Tetragonal Zr3Sc3Ru2Au4 from first principles

This crystal was derived from Sc3RuPt2 (P4/mmm) by replacing 50% of the Sc by Zr in an ordered pattern, then replacing Pt by Au.

Method
Our DFT code relaxed the cell in PBEsol, with our DFT code's soft PAW datasets, plane waves to 420 eV, Gaussian smearing of 0.1 eV. A copy was also relaxed with the hybrid HSE06 (our DFT code) and the machine-learned potential MACE-MPA-0.

Computing times, on virtual CPUs of a shared AMD EPYC server
Method | k-points | One run
PBEsol (our DFT code) | 7×7×7 | 49 s on 1 CPU
r2SCAN (our DFT code) | 7×7×7 | 54 s on 1 CPU
TM (VASP) | 7×7×7 | not given
HSE06 (our DFT code) | 7×7×7 | 47 s on 16 CPUs
HISS (our DFT code) | 7×7×7 | 60 s on 16 CPUs
MACE-MPA-0 | n/a | under 1 s on 1 CPU
One run is the wall time to compute the 12-atom cell from scratch, at fixed geometry with those k-points, plus any analysis of its bands, orbitals and charges, which differs between methods.

HSE06 tends to make a metal's bands too wide and its moments too large, so a GGA is often nearer to measurement. The density of states is a broadened average over interpolated bands, and can be 20% or more from the value at the Fermi level itself.

Structure
The crystal is tetragonal (I4/mmm). Its primitive cell in POSCAR format:
Zr3Sc3Ru2Au4
1.0
-3.2618 3.2618 0
-3.2618 -3.2618 0
3.2618 0 10.2708
Zr Sc Ru Au
3 3 2 4
Direct
0 0 0
0.6743 0.6743 0.3486
0.3257 0.3257 0.6514
0.5 0.5 0
0.1729 0.1729 0.3459
0.8271 0.8271 0.6541
0.25 0.75 0.5
0.75 0.25 0.5
0.0884 0.5884 0.1769
0.5884 0.0884 0.1769
0.4116 0.9116 0.8231
0.9116 0.4116 0.8231

Properties
Property | Method and value
Formation energy (eV/atom) | PBEsol gives −0.658, HSE06 gives −0.732, MACE-MPA-0 gives −0.640
Volume per atom (Å³) | PBEsol gives 18.21, HSE06 gives 18.71, MACE-MPA-0 gives 19.06
Bulk modulus (GPa) | PBEsol gives 147, MACE-MPA-0 gives 120
Density of states within 0.4 eV of E_F (states/eV per atom) | PBEsol gives 0.79, HSE06 gives 0.52

It has no band gap in PBEsol, and the states at the Fermi level are mainly Zr d and Sc d. It has none in HSE06 or HISS either.

Stability
At 0 K, PBEsol finds no imaginary vibration at the zone centre.